Relaxed structures: NaBa3TaO6

In NaBa3TaO6, one Ta atom in 4 was replaced by Ge, Sb or Hf. All runs used one cell of 44 atoms, in which the atoms and the lattice relaxed.

NaBa3TaO6 (R-3c), relaxed in r2SCAN:
{"group": "R-3c", "cell": {"a": 10.296, "c": 11.937}, "sites": [["Ba", "18e", 0, 0.3513, 0.25], ["Na", "6a", 0, 0, 0.25], ["O", "36f", 0.0202, 0.1683, 0.4021], ["Ta", "6b", 0, 0, 0]]}

NaBa3TaO6 (R-3c), relaxed in PBEsol:
{"group": "R-3c", "cell": {"a": 10.197, "c": 11.896}, "sites": [["Ba", "18e", 0, 0.3517, 0.25], ["Na", "6a", 0, 0, 0.25], ["O", "36f", 0.0209, 0.1702, 0.4021], ["Ta", "6b", 0, 0, 0]]}

NaBa3TaO6 (R-3c), relaxed in HSE06:
{"group": "R-3c", "cell": {"a": 10.272, "c": 11.949}, "sites": [["Ba", "18e", 0, 0.3508, 0.25], ["Na", "6a", 0, 0, 0.25], ["O", "36f", 0.021, 0.1688, 0.4026], ["Ta", "6b", 0, 0, 0]]}

Ge substituting for Ta in NaBa3TaO6 (R-3c), 1 in 4, spin-polarized, relaxed in r2SCAN:
{"group": "R-3", "cell": {"a": 10.251, "c": 23.815}, "sites": [["Ba", "18f", 0.0004, 0.6498, 0.1244], ["Ba", "18f", 0.0042, 0.6478, 0.6251], ["Ge", "3a", 0, 0, 0], ["Na", "6c", 0, 0, 0.1227], ["Na", "6c", 0, 0, 0.3747], ["O", "18f", 0.0138, 0.8534, 0.0478], ["O", "18f", 0.0179, 0.1678, 0.2987], ["O", "18f", 0.0192, 0.1684, 0.7995], ["O", "18f", 0.0218, 0.8522, 0.5491], ["Ta", "3b", 0, 0, 0.5], ["Ta", "6c", 0, 0, 0.2496]]}

Ge substituting for Ta in NaBa3TaO6 (R-3c), 1 in 4, spin-polarized, relaxed in PBEsol:
{"group": "R-3", "cell": {"a": 10.151, "c": 23.742}, "sites": [["Ba", "18f", 0.0006, 0.65, 0.1243], ["Ba", "18f", 0.0045, 0.6473, 0.6251], ["Ge", "3a", 0, 0, 0], ["Na", "6c", 0, 0, 0.1227], ["Na", "6c", 0, 0, 0.3748], ["O", "18f", 0.0145, 0.8515, 0.0482], ["O", "18f", 0.0183, 0.1696, 0.2988], ["O", "18f", 0.0202, 0.1703, 0.7994], ["O", "18f", 0.022, 0.8507, 0.549], ["Ta", "3b", 0, 0, 0.5], ["Ta", "6c", 0, 0, 0.2496]]}

Ge substituting for Ta in NaBa3TaO6 (R-3c), 1 in 4, spin-polarized, relaxed in HSE06:
{"group": "R-3", "cell": {"a": 10.227, "c": 23.842}, "sites": [["Ba", "18f", 0, 0.3504, 0.8754], ["Ba", "18f", 0.0041, 0.6482, 0.625], ["Ge", "3a", 0, 0, 0], ["Na", "6c", 0, 0, 0.1229], ["Na", "6c", 0, 0, 0.3747], ["O", "18f", 0.0138, 0.8536, 0.0475], ["O", "18f", 0.0186, 0.1684, 0.2984], ["O", "18f", 0.0197, 0.1688, 0.7992], ["O", "18f", 0.0236, 0.8531, 0.5488], ["Ta", "3b", 0, 0, 0.5], ["Ta", "6c", 0, 0, 0.2497]]}

Sb substituting for Ta in NaBa3TaO6 (R-3c), 1 in 4, relaxed in r2SCAN:
{"group": "R-3", "cell": {"a": 10.294, "c": 23.885}, "sites": [["Ba", "18f", 0.0001, 0.3507, 0.8751], ["Ba", "18f", 0.0005, 0.3516, 0.3751], ["Na", "6c", 0, 0, 0.1247], ["Na", "6c", 0, 0, 0.3749], ["O", "18f", 0.0168, 0.8496, 0.0495], ["O", "18f", 0.02, 0.1683, 0.7989], ["O", "18f", 0.0205, 0.1685, 0.2989], ["O", "18f", 0.021, 0.8522, 0.5489], ["Sb", "3a", 0, 0, 0], ["Ta", "3b", 0, 0, 0.5], ["Ta", "6c", 0, 0, 0.2499]]}

Sb substituting for Ta in NaBa3TaO6 (R-3c), 1 in 4, relaxed in PBEsol:
{"group": "R-3", "cell": {"a": 10.196, "c": 23.809}, "sites": [["Ba", "18f", 0.0001, 0.351, 0.8751], ["Ba", "18f", 0.0007, 0.3519, 0.3751], ["Na", "6c", 0, 0, 0.1248], ["Na", "6c", 0, 0, 0.3749], ["O", "18f", 0.017, 0.8476, 0.0498], ["O", "18f", 0.0208, 0.1703, 0.7989], ["O", "18f", 0.0215, 0.1704, 0.2989], ["O", "18f", 0.0218, 0.8511, 0.5489], ["Sb", "3a", 0, 0, 0], ["Ta", "3b", 0, 0, 0.5], ["Ta", "6c", 0, 0, 0.2499]]}

Sb substituting for Ta in NaBa3TaO6 (R-3c), 1 in 4, relaxed in HSE06:
{"group": "R-3", "cell": {"a": 10.268, "c": 23.904}, "sites": [["Ba", "18f", 0.0001, 0.3502, 0.8751], ["Ba", "18f", 0.0002, 0.3511, 0.3751], ["Na", "6c", 0, 0, 0.1246], ["Na", "6c", 0, 0, 0.3749], ["O", "18f", 0.0174, 0.85, 0.0492], ["O", "18f", 0.0209, 0.1689, 0.7987], ["O", "18f", 0.0214, 0.169, 0.2986], ["O", "18f", 0.022, 0.8526, 0.5487], ["Sb", "3a", 0, 0, 0], ["Ta", "3b", 0, 0, 0.5], ["Ta", "6c", 0, 0, 0.2499]]}

Hf substituting for Ta in NaBa3TaO6 (R-3c), 1 in 4, spin-polarized, relaxed in r2SCAN:
{"group": "R-3", "cell": {"a": 10.315, "c": 23.955}, "sites": [["Ba", "18f", 0.0002, 0.3519, 0.8747], ["Ba", "18f", 0.0007, 0.6488, 0.6251], ["Hf", "3a", 0, 0, 0], ["Na", "6c", 0, 0, 0.1251], ["Na", "6c", 0, 0, 0.3751], ["O", "18f", 0.0175, 0.8509, 0.5489], ["O", "18f", 0.0205, 0.1679, 0.2991], ["O", "18f", 0.0206, 0.1682, 0.7984], ["O", "18f", 0.0225, 0.8468, 0.0511], ["Ta", "3b", 0, 0, 0.5], ["Ta", "6c", 0, 0, 0.2502]]}

Hf substituting for Ta in NaBa3TaO6 (R-3c), 1 in 4, spin-polarized, relaxed in PBEsol:
{"group": "R-3", "cell": {"a": 10.212, "c": 23.866}, "sites": [["Ba", "18f", 0.0001, 0.352, 0.8748], ["Ba", "18f", 0.0008, 0.6484, 0.6251], ["Hf", "3a", 0, 0, 0], ["Na", "6c", 0, 0, 0.1249], ["Na", "6c", 0, 0, 0.3751], ["O", "18f", 0.018, 0.8496, 0.5489], ["O", "18f", 0.0211, 0.1698, 0.2991], ["O", "18f", 0.0214, 0.1702, 0.7985], ["O", "18f", 0.0234, 0.8457, 0.051], ["Ta", "3b", 0, 0, 0.5], ["Ta", "6c", 0, 0, 0.2501]]}

Hf substituting for Ta in NaBa3TaO6 (R-3c), 1 in 4, spin-polarized, relaxed in HSE06:
{"group": "R-3", "cell": {"a": 10.301, "c": 23.963}, "sites": [["Ba", "18f", 0.0003, 0.3521, 0.8745], ["Ba", "18f", 0.0007, 0.3504, 0.375], ["Hf", "3a", 0, 0, 0], ["Na", "6c", 0, 0, 0.1256], ["Na", "6c", 0, 0, 0.3753], ["O", "18f", 0.0177, 0.8508, 0.5486], ["O", "18f", 0.0213, 0.1686, 0.7982], ["O", "18f", 0.0214, 0.1685, 0.2989], ["O", "18f", 0.0236, 0.8473, 0.0508], ["Ta", "3b", 0, 0, 0.5], ["Ta", "6c", 0, 0, 0.2504]]}
